Relaxed structures: Al3V3N8

Biaxial strain was applied to Al3V3N8 in the (0001) plane. Positive strain is tensile. Indices refer to the conventional cell of the ordered crystal (R-3m). On the cubic axes of the simpler crystal in which Al and V aren't told apart, (0001) is of the type {111}. The atoms and the rest of the lattice relaxed, so that the only stress is the imposed one.

Al3V3N8 (R-3m), -1.5% biaxial strain in the (0001) plane, relaxed in PBE (VASP):
{"group": "R-3m", "cell": {"a": 5.729, "c": 14.262}, "sites": [["Al", "9d", 0, 0.5, 0.5], ["N", "6c", 0, 0, 0.2422], ["N", "18h", 0.0124, 0.5062, 0.7491], ["V", "3a", 0, 0, 0], ["V", "6c", 0, 0, 0.3704]]}

Al3V3N8 (R-3m), -3% biaxial strain in the (0001) plane, relaxed in PBE (VASP):
{"group": "R-3m", "cell": {"a": 5.641, "c": 14.447}, "sites": [["Al", "9d", 0, 0.5, 0.5], ["N", "6c", 0, 0, 0.2407], ["N", "18h", 0.0113, 0.5057, 0.749], ["V", "3a", 0, 0, 0], ["V", "6c", 0, 0, 0.3684]]}

Al3V3N8 (R-3m), -4.5% biaxial strain in the (0001) plane, relaxed in PBE (VASP):
{"group": "R-3m", "cell": {"a": 5.554, "c": 14.647}, "sites": [["Al", "9d", 0, 0.5, 0.5], ["N", "6c", 0, 0, 0.2392], ["N", "18h", 0.0102, 0.5051, 0.7488], ["V", "3a", 0, 0, 0], ["V", "6c", 0, 0, 0.3662]]}

Al3V3N8 (R-3m), -4.5% biaxial strain in the (0001) plane, other dimensions held, relaxed in PBE (VASP):
{"group": "R-3m", "cell": {"a": 5.554, "c": 14.088}, "sites": [["Al", "9d", 0, 0.5, 0.5], ["N", "6c", 0, 0, 0.2413], ["N", "18h", 0.012, 0.506, 0.7499], ["V", "3a", 0, 0, 0], ["V", "6c", 0, 0, 0.3692]]}
